Relaxed structures from a DFT study of P on In's site in InN (P63mc)

They can include metastable forms and reference structures, such as a clean host or a free molecule. Learned potentials proposed many of the starting structures, and made any amorphous part.

A periodic cell (In35N36P, charge +2), relaxed in r2SCAN:
72
Lattice="10.6423 0 0 5.3212 9.2165 0 0 0 11.4437" pbc="T T T"
In 3.529 2.094 0.002
In 7.129 2.094 0.001
P 10.65 2.053 0.005
In 8.853 5.086 0
In 12.449 5.083 0.002
In 10.653 8.199 0.013
In 14.247 8.197 0.001
N 10.646 2.05 1.713
N 3.547 2.052 2.146
N 7.102 2.052 2.145
N 8.867 5.115 2.144
N 12.42 5.114 2.146
N 7.092 8.189 2.143
N 14.2 8.192 2.146
N 5.322 5.117 2.169
N 10.646 8.191 2.175
In 1.773 1.022 2.767
In 8.873 1.024 2.772
In 10.642 4.093 2.769
In 5.325 1.024 2.858
In 3.55 4.096 2.874
In 7.095 4.097 2.873
In 5.325 7.164 2.87
In 8.871 7.167 2.857
In 12.419 7.168 2.86
N 1.763 1.036 4.936
N 8.895 1.037 4.941
N 10.65 4.077 4.938
N 5.329 1.037 5.031
N 3.547 4.093 5.042
N 7.112 4.093 5.042
N 5.33 7.181 5.039
N 8.871 7.168 5.032
N 12.433 7.166 5.033
In 3.535 2.038 5.711
In 7.122 2.039 5.714
In 10.652 2.051 5.678
In 5.33 5.123 5.703
In 8.897 5.113 5.712
In 12.404 5.112 5.711
In 7.104 8.217 5.711
In 10.652 8.197 5.708
In 14.198 8.218 5.712
N 10.644 2.044 7.832
N 3.519 2.024 7.914
N 7.129 2.026 7.918
N 5.322 5.116 7.872
N 8.901 5.101 7.915
N 12.386 5.102 7.914
N 7.098 8.224 7.913
N 10.645 8.19 7.881
N 14.191 8.225 7.916
In 3.552 4.095 8.546
In 7.092 4.096 8.549
In 5.323 7.16 8.55
In 5.323 1.015 8.565
In 1.723 1.05 8.604
In 8.923 1.05 8.607
In 10.644 4.033 8.602
In 8.877 7.17 8.562
In 12.412 7.17 8.565
N 3.557 4.1 10.716
N 7.1 4.103 10.719
N 5.331 7.165 10.72
N 8.873 7.169 10.749
N 5.329 1.038 10.751
N 12.434 7.168 10.751
N 1.412 1.244 10.885
N 9.242 1.238 10.89
N 10.653 3.672 10.886
In 5.329 5.122 11.442
In 7.058 8.194 11.442

A periodic cell (In69N70P, charge +2), relaxed in r2SCAN:
140
Lattice="10.6423 6.1444 -5.7219 3.5474 12.2887 5.7219 12.4161 -3.0722 5.7219" pbc="T T T"
N 10.644 8.194 -4.022
N 8.889 5.134 -3.583
N 12.41 5.127 -3.584
In 12.406 7.173 -2.954
In 7.101 4.104 -2.889
In 10.647 4.081 -2.867
In 8.882 7.178 -2.949
N 8.895 7.183 -0.784
N 12.388 7.182 -0.79
N 10.642 10.208 -0.79
N 7.099 4.1 -0.722
N 10.653 4.086 -0.703
N 14.215 4.096 -0.701
N 17.825 4.11 -0.699
N 15.962 7.165 -0.722
N 14.194 10.242 -0.716
N 12.414 13.312 -0.722
In 7.057 2.05 -0.035
In 10.637 2.037 -0.004
In 14.18 2.044 -0.005
In 3.484 2.082 -0.019
In 5.326 5.123 -0.03
In 8.878 5.129 -0.042
In 12.427 5.133 -0.04
In 16 5.121 -0.021
In 19.576 5.16 -0.01
In 7.107 8.195 -0.041
In 10.644 8.193 -0.006
In 14.179 8.187 -0.044
In 17.728 8.196 -0.025
In 8.886 11.267 -0.039
In 12.406 11.258 -0.044
In 15.973 11.27 -0.023
In 14.188 14.327 -0.025
N 7.082 2.048 2.136
N 3.53 2.053 2.131
N 17.741 2.051 2.146
N 1.77 5.102 2.131
N 5.321 5.12 2.138
N 8.878 5.122 2.134
N 12.418 5.128 2.133
N 19.531 5.132 2.14
N 7.101 8.2 2.134
N 14.18 8.183 2.128
N 17.73 8.184 2.145
N 21.286 8.183 2.14
N 8.877 11.264 2.134
N 12.403 11.262 2.128
N 15.961 11.264 2.15
N 19.517 11.259 2.147
N 14.18 14.337 2.145
N 17.736 14.346 2.147
N 5.331 -1.026 2.157
N 10.665 2.025 2.19
N 14.159 2.022 2.19
N 15.965 5.111 2.154
N 10.642 8.192 2.153
N 10.636 14.344 2.154
In 5.314 1.023 2.833
In 8.854 1.031 2.825
In 15.97 1.028 2.824
In 3.559 4.102 2.845
In 7.1 4.1 2.828
In 10.653 4.093 2.829
In 14.18 4.089 2.831
In 17.745 4.098 2.833
In 5.326 7.171 2.828
In 8.867 7.167 2.845
In 15.952 7.167 2.844
In 23.057 7.157 2.769
In 14.179 10.235 2.819
In 17.738 10.237 2.831
In 21.289 10.246 2.847
In 7.098 10.251 2.829
In 8.858 13.309 2.831
In 12.41 13.304 2.844
In 15.961 13.317 2.832
In 19.504 13.309 2.848
In 17.745 16.387 2.846
In 12.411 0.961 2.862
In 12.416 7.168 2.852
In 19.497 7.182 2.856
In 10.643 10.241 2.851
N 8.872 1.024 4.994
N 15.959 1.02 4.991
N 10.673 4.026 5.008
N 14.155 4.016 5.009
N 7.104 4.093 5
N 17.743 4.095 5
N 15.95 7.149 5.026
N 5.324 7.176 4.999
N 8.863 7.164 5.016
N 12.416 7.157 5.027
N 19.509 7.181 5.019
N 3.55 10.242 4.994
N 10.634 10.244 5.027
N 14.178 10.232 4.996
N 17.741 10.232 5.005
N 7.051 10.3 5.008
N 21.299 10.261 5.021
N 8.783 13.321 5.009
N 12.395 13.309 5.027
N 15.959 13.319 5.005
N 19.517 13.315 5.032
N 23.115 13.38 5.023
N 13.811 -1.833 5.148
N 12.414 0.589 5.149
N 11.019 -1.831 5.151
P 12.417 -1.023 5.713
In 10.637 1.985 5.71
In 14.189 1.976 5.704
In 8.884 5.101 5.697
In 12.416 5.105 5.71
In 15.946 5.086 5.687
In 7.086 8.214 5.697
In 10.637 8.188 5.715
In 14.185 8.198 5.719
In 17.725 8.193 5.718
In 5.266 11.292 5.708
In 8.856 11.271 5.709
In 12.419 11.257 5.72
In 15.959 11.261 5.652
In 19.503 11.258 5.717
In 23.078 11.296 5.702
In 21.299 14.345 5.701
In 24.9 14.374 5.71
N 15.961 11.263 7.819
N 12.419 5.129 7.88
N 15.957 5.109 7.858
N 10.639 8.191 7.887
N 14.196 8.228 7.914
N 17.727 8.223 7.912
N 12.451 11.253 7.915
N 19.473 11.251 7.912
In 15.961 7.151 8.547
In 14.185 4.09 8.556
In 12.42 7.181 8.569
In 10.656 10.238 8.569
In 14.243 10.271 8.588
In 17.68 10.268 8.583

A periodic cell (In35N36P, charge +2), relaxed in HSE06:
72
Lattice="10.6423 0 0 5.3212 9.2165 0 0 0 11.4437" pbc="T T T"
In 3.527 2.096 0.004
In 7.132 2.097 0.004
In 8.854 5.082 0.004
In 12.449 5.079 0.005
In 7.054 8.197 0.002
In 10.654 8.198 0.012
In 14.251 8.197 0.003
N 10.647 2.049 1.709
N 3.55 2.052 2.147
N 7.099 2.053 2.147
N 8.865 5.116 2.146
N 12.423 5.115 2.147
N 7.093 8.187 2.145
N 14.199 8.188 2.146
N 5.323 5.118 2.165
N 10.645 8.191 2.174
In 1.777 1.021 2.762
In 8.869 1.021 2.765
In 10.643 4.096 2.764
In 5.324 1.021 2.864
In 3.553 4.096 2.877
In 7.093 4.097 2.876
In 5.324 7.162 2.874
In 8.873 7.168 2.864
In 12.417 7.168 2.863
N 1.765 1.035 4.933
N 8.891 1.035 4.934
N 10.649 4.082 4.934
N 5.33 1.035 5.035
N 3.547 4.094 5.042
N 7.111 4.095 5.041
N 5.33 7.18 5.039
N 8.871 7.168 5.035
N 12.431 7.168 5.035
In 3.537 2.04 5.711
In 7.121 2.042 5.713
In 10.65 2.051 5.66
In 5.329 5.123 5.708
In 8.894 5.114 5.713
In 12.405 5.114 5.711
In 7.103 8.215 5.711
In 10.651 8.196 5.714
In 14.199 8.216 5.711
N 10.645 2.044 7.814
N 3.52 2.025 7.915
N 7.128 2.026 7.918
N 5.323 5.117 7.878
N 8.904 5.102 7.917
N 12.385 5.102 7.915
N 7.099 8.226 7.914
N 10.645 8.19 7.888
N 14.191 8.225 7.915
In 3.549 4.094 8.549
In 5.323 1.016 8.571
In 1.72 1.054 8.592
In 8.928 1.054 8.593
In 10.645 4.027 8.592
In 7.096 4.096 8.55
In 5.324 7.164 8.55
In 8.876 7.17 8.568
In 12.414 7.17 8.569
N 3.557 4.101 10.721
N 7.101 4.104 10.723
N 5.332 7.166 10.723
N 5.33 1.041 10.758
N 8.869 7.167 10.757
N 12.437 7.166 10.757
N 1.414 1.244 10.878
N 9.238 1.236 10.879
N 10.654 3.671 10.88
P 10.647 2.049 11.441
In 5.329 5.123 11.439

A periodic cell (In35N36P, charge +1, net moment 1 μB), relaxed in HSE06:
72
Lattice="10.6423 0 0 5.3212 9.2165 0 0 0 11.4437" pbc="T T T"
In 3.53 2.093 0.003
In 7.128 2.092 0.002
P 10.649 2.05 0
In 5.328 5.122 -0.001
In 8.851 5.084 0.001
In 12.447 5.081 0.002
In 7.056 8.192 0.001
In 10.651 8.197 0.013
In 14.244 8.196 0.001
N 10.647 2.049 1.71
N 3.548 2.052 2.148
N 7.103 2.053 2.147
N 8.868 5.114 2.144
N 12.422 5.113 2.146
N 7.093 8.189 2.144
N 14.201 8.191 2.146
N 5.325 5.118 2.17
N 10.647 8.192 2.176
In 1.779 1.019 2.768
In 8.869 1.02 2.771
In 10.644 4.097 2.768
In 5.325 1.023 2.858
In 3.552 4.096 2.874
In 7.096 4.096 2.873
In 5.325 7.163 2.871
In 8.873 7.167 2.858
In 12.419 7.167 2.858
N 1.764 1.035 4.938
N 8.893 1.035 4.941
N 10.649 4.078 4.938
N 5.329 1.036 5.031
N 3.548 4.094 5.041
N 7.11 4.094 5.042
N 5.329 7.179 5.038
N 8.87 7.167 5.03
N 12.431 7.167 5.031
In 3.539 2.04 5.711
In 7.12 2.041 5.714
In 10.651 2.051 5.671
In 5.329 5.123 5.707
In 8.895 5.114 5.711
In 12.407 5.114 5.711
In 7.104 8.214 5.712
In 10.652 8.196 5.708
In 14.198 8.214 5.712
N 10.645 2.048 7.825
N 3.522 2.028 7.915
N 7.128 2.03 7.917
N 5.324 5.119 7.876
N 8.902 5.103 7.913
N 12.389 5.104 7.912
N 7.099 8.226 7.914
N 10.646 8.192 7.88
N 14.193 8.226 7.915
In 5.324 1.015 8.569
In 1.723 1.054 8.595
In 8.925 1.053 8.598
In 10.646 4.034 8.595
In 3.553 4.097 8.551
In 7.094 4.098 8.553
In 5.324 7.162 8.553
In 8.878 7.171 8.567
In 12.412 7.172 8.568
N 3.554 4.099 10.722
N 7.1 4.101 10.723
N 5.329 7.166 10.724
N 5.327 1.036 10.753
N 8.869 7.169 10.751
N 12.43 7.166 10.752
N 1.411 1.243 10.88
N 9.24 1.237 10.884
N 10.652 3.669 10.881

A periodic cell (In35N36P, charge +2), relaxed in DD-RSH-CAM:
72
Lattice="10.6423 0 0 5.3212 9.2165 0 0 0 11.4437" pbc="T T T"
In 3.525 2.098 0.005
In 7.135 2.098 0.004
In 8.854 5.079 0.004
In 12.449 5.077 0.006
In 7.052 8.199 0.003
In 10.654 8.199 0.013
In 14.253 8.199 0.003
N 10.646 2.05 1.706
N 3.55 2.052 2.147
N 7.098 2.053 2.147
N 8.864 5.117 2.147
N 12.424 5.115 2.148
N 7.093 8.185 2.146
N 14.198 8.187 2.147
N 5.322 5.117 2.167
N 10.645 8.191 2.175
In 1.777 1.021 2.757
In 8.869 1.021 2.76
In 10.643 4.096 2.759
In 5.324 1.022 2.863
In 3.552 4.096 2.877
In 7.093 4.097 2.876
In 5.324 7.162 2.874
In 8.873 7.168 2.863
In 12.417 7.168 2.863
N 1.766 1.035 4.93
N 8.891 1.035 4.931
N 10.65 4.082 4.931
N 5.331 1.035 5.036
N 3.547 4.094 5.043
N 7.111 4.095 5.043
N 5.33 7.18 5.04
N 8.871 7.168 5.036
N 12.432 7.168 5.036
In 3.537 2.039 5.71
In 7.122 2.042 5.713
In 10.65 2.051 5.657
In 5.329 5.123 5.708
In 8.895 5.114 5.713
In 12.405 5.114 5.711
In 7.103 8.216 5.71
In 10.651 8.196 5.715
In 14.199 8.216 5.711
N 10.645 2.044 7.809
N 3.519 2.025 7.915
N 7.128 2.026 7.919
N 5.322 5.116 7.878
N 8.904 5.102 7.918
N 12.384 5.101 7.916
N 7.099 8.226 7.915
N 10.645 8.19 7.889
N 14.191 8.226 7.916
In 3.549 4.094 8.549
In 5.323 1.016 8.572
In 1.717 1.055 8.593
In 8.93 1.055 8.593
In 10.645 4.023 8.592
In 7.096 4.095 8.551
In 5.324 7.164 8.551
In 8.875 7.17 8.569
In 12.414 7.17 8.57
N 3.558 4.101 10.722
N 7.101 4.105 10.723
N 5.333 7.165 10.723
N 5.331 1.042 10.76
N 8.868 7.167 10.759
N 12.438 7.166 10.758
N 1.412 1.246 10.879
N 9.24 1.237 10.88
N 10.654 3.668 10.88
P 10.647 2.049 11.441
In 5.329 5.123 11.44

A periodic cell (In35N36P, charge +1, net moment 1 μB), relaxed in DD-RSH-CAM:
72
Lattice="10.6423 0 0 5.3212 9.2165 0 0 0 11.4437" pbc="T T T"
In 3.528 2.095 0.004
In 7.13 2.094 0.003
P 10.649 2.051 0
In 5.328 5.122 0
In 8.85 5.082 0.002
In 12.448 5.079 0.003
In 7.054 8.194 0.002
In 10.652 8.197 0.014
In 14.247 8.197 0.002
N 10.647 2.049 1.707
N 3.549 2.053 2.148
N 7.102 2.053 2.147
N 8.867 5.114 2.145
N 12.423 5.114 2.147
N 7.093 8.188 2.145
N 14.2 8.19 2.146
N 5.324 5.117 2.171
N 10.647 8.192 2.177
In 1.778 1.019 2.764
In 8.869 1.02 2.767
In 10.644 4.097 2.764
In 5.325 1.023 2.858
In 3.552 4.096 2.874
In 7.096 4.096 2.873
In 5.325 7.163 2.871
In 8.873 7.167 2.858
In 12.419 7.167 2.858
N 1.764 1.035 4.936
N 8.893 1.035 4.938
N 10.649 4.079 4.936
N 5.329 1.036 5.032
N 3.548 4.094 5.042
N 7.11 4.094 5.043
N 5.329 7.179 5.039
N 8.871 7.168 5.031
N 12.431 7.167 5.032
In 3.538 2.04 5.711
In 7.121 2.04 5.713
In 10.651 2.051 5.668
In 5.329 5.124 5.707
In 8.895 5.114 5.711
In 12.406 5.114 5.71
In 7.104 8.214 5.711
In 10.652 8.196 5.709
In 14.198 8.215 5.712
N 10.645 2.047 7.821
N 3.521 2.028 7.915
N 7.129 2.029 7.918
N 5.324 5.119 7.877
N 8.902 5.103 7.914
N 12.389 5.104 7.913
N 7.099 8.226 7.915
N 10.645 8.192 7.882
N 14.193 8.226 7.916
In 5.324 1.015 8.57
In 1.72 1.055 8.595
In 8.927 1.054 8.598
In 10.645 4.031 8.595
In 3.552 4.096 8.551
In 7.094 4.097 8.553
In 5.323 7.162 8.553
In 8.878 7.171 8.567
In 12.412 7.171 8.568
N 3.555 4.1 10.722
N 7.099 4.102 10.723
N 5.329 7.166 10.724
N 5.327 1.037 10.755
N 8.869 7.169 10.753
N 12.431 7.167 10.754
N 1.409 1.245 10.881
N 9.243 1.239 10.885
N 10.652 3.667 10.882
